Relaxed structures: SnO

In SnO, one Sn atom in 16 was replaced by Cu or Sb. All runs used one cell of 32 atoms, in which the atoms and the lattice relaxed.

SnO (Pca21), relaxed in rVV10:
{"group": "Pca2_1", "cell": {"a": 5.473, "b": 5.679, "c": 5.193}, "sites": [["O", "4a", 0.1231, 0.1065, 0.8713], ["Sn", "4a", 0.0221, 0.2296, 0.4946]]}

Cu substituting for Sn in SnO (Pca21), 1 in 16, spin-polarized, relaxed in r2SCAN+rVV10:
32
Lattice="-5.392 -5.5161 -5.2776 5.2763 5.4622 -5.1036 5.3151 -5.554 -5.1563" pbc="T T T"
Cu 5.294 -5.305 -15.164
O 3.557 -5.919 -13.896
O 1.887 -5.023 -11.17
O 4.535 -6.086 -11.038
Sn 2.649 -6.84 -10.4
Sn 0.068 -4.227 -10.42
Sn 5.397 -4.248 -10.36
Sn 2.729 -1.413 -10.278
Sn 7.963 -1.301 -10.295
O 3.256 -6.112 -8.557
O 0.664 -4.931 -8.546
O 6.093 0.363 -8.477
O 3.355 -0.552 -8.446
O 0.679 0.548 -8.301
Sn -0.204 -6.73 -7.853
Sn 2.551 -4.284 -7.778
Sn 2.524 1.286 -7.774
Sn 7.87 1.271 -7.753
Sn 5.149 -1.354 -7.67
Sn -0.1 -1.315 -7.655
O 4.367 -5.941 -6.144
O -0.806 -6.017 -5.967
O 1.826 -5.003 -5.953
O -3.62 -5.21 -5.877
O 1.955 0.587 -5.86
O 4.611 -0.548 -5.808
Sn 0.042 -4.26 -5.16
Sn 2.732 -1.205 -5.095
O 0.653 0.518 -3.35
O 3.338 -0.445 -3.246
Sn -0.204 -1.282 -2.69
Sn 2.372 1.247 -2.377

Cu substituting for Sn in SnO (Pca21), 1 in 16, spin-polarized, relaxed in rVV10:
32
Lattice="-5.5388 -5.5327 -5.3716 5.5024 5.481 -5.2813 5.5562 -5.5836 -5.3331" pbc="T T T"
O 3.555 -6.112 -14.095
O 4.81 -6.114 -11.372
O 2.034 -5.038 -11.443
Sn 2.888 -6.869 -10.704
Sn 0.169 -4.266 -10.679
Sn 5.723 -4.271 -10.688
Sn 2.974 -1.465 -10.599
Sn 8.413 -1.326 -10.625
Cu 0.283 -10.701 -10.429
O 3.462 -6.129 -8.794
O 0.762 -4.946 -8.741
O 3.481 -0.586 -8.696
O 6.268 0.449 -8.705
O 0.685 0.645 -8.572
Sn -0.141 -6.782 -8.052
Sn 2.691 -4.295 -7.961
Sn 8.155 1.237 -8.001
Sn 2.625 1.29 -8.018
Sn -0.132 -1.274 -7.924
Sn 5.359 -1.347 -7.93
O 4.633 -5.917 -6.293
O -0.731 -6.086 -6.099
O -3.584 -5.242 -6.066
O 1.975 -5.022 -6.07
O 2.074 0.587 -6.053
O 4.827 -0.6 -5.992
Sn 0.117 -4.264 -5.327
Sn 2.892 -1.239 -5.276
O 3.514 -0.459 -3.385
O 0.726 0.518 -3.449
Sn -0.207 -1.27 -2.722
Sn 2.511 1.246 -2.511

Sb substituting for Sn in SnO (Pca21), 1 in 16, relaxed in r2SCAN+rVV10:
32
Lattice="-5.3345 -5.5741 -5.0634 5.3197 5.5789 -5.0516 5.3195 -5.5743 -5.0482" pbc="T T T"
O 4.642 -6.122 -10.772
O 1.969 -5.01 -10.776
Sb 0.136 -9.848 -10.103
Sn 2.755 -6.862 -10.132
Sn 0.083 -4.295 -10.143
Sn 5.427 -4.258 -10.137
Sn 2.771 -1.361 -10.1
Sn 8.085 -1.273 -10.123
O 0.676 0.607 -8.293
O 3.326 -6.139 -8.235
O 0.653 -4.989 -8.239
O 3.334 -0.592 -8.228
O 8.642 -0.594 -8.213
O 5.983 0.566 -8.234
Sn -0.136 -6.86 -7.629
Sn 2.537 -4.28 -7.602
Sn -0.123 -1.299 -7.597
Sn 5.231 -1.307 -7.591
Sn 2.611 1.293 -7.601
Sn 7.876 1.298 -7.611
O -0.699 -6.167 -5.725
O 4.66 -6.01 -5.703
O -3.389 -5.061 -5.694
O 1.963 -5.009 -5.709
O 4.647 -0.604 -5.695
O 1.979 0.569 -5.744
Sn 0.075 -4.303 -5.075
Sn 2.742 -1.297 -5.059
O 3.322 -0.541 -3.184
O 0.67 0.588 -3.197
Sn -0.101 -1.269 -2.562
Sn 2.541 1.311 -2.525

Sb substituting for Sn in SnO (Pca21), 1 in 16, relaxed in rVV10:
32
Lattice="-5.4146 -5.6525 -5.1237 5.4148 5.6786 -5.1511 5.4402 -5.6772 -5.1243" pbc="T T T"
O 4.783 -6.29 -10.896
O 2.078 -5.02 -10.894
Sb 0.192 -10.089 -10.282
Sn 2.804 -6.97 -10.299
Sn 0.108 -4.34 -10.309
Sn 5.527 -4.332 -10.313
Sn 2.837 -1.336 -10.301
Sn 8.235 -1.299 -10.324
O 0.649 0.666 -8.415
O 3.364 -6.308 -8.319
O 0.646 -5.011 -8.327
O 6.073 -5.004 -8.328
O 8.778 -0.651 -8.342
O 3.36 -0.627 -8.339
O 6.069 0.643 -8.342
Sn -0.108 -6.962 -7.761
Sn 2.623 -4.352 -7.743
Sn -0.123 -1.327 -7.728
Sn 5.337 -1.309 -7.746
Sn 2.673 1.333 -7.732
Sn 8.043 1.31 -7.747
O -0.643 -6.295 -5.777
O 4.846 -6.245 -5.756
O -3.374 -5.011 -5.75
O 2.103 -5.027 -5.755
O 4.778 -0.649 -5.767
O 2.05 0.641 -5.798
Sn 0.121 -4.353 -5.17
Sn 2.793 -1.312 -5.192
O 3.328 -0.626 -3.211
Sn -0.088 -1.3 -2.67
Sn 2.622 1.331 -2.649
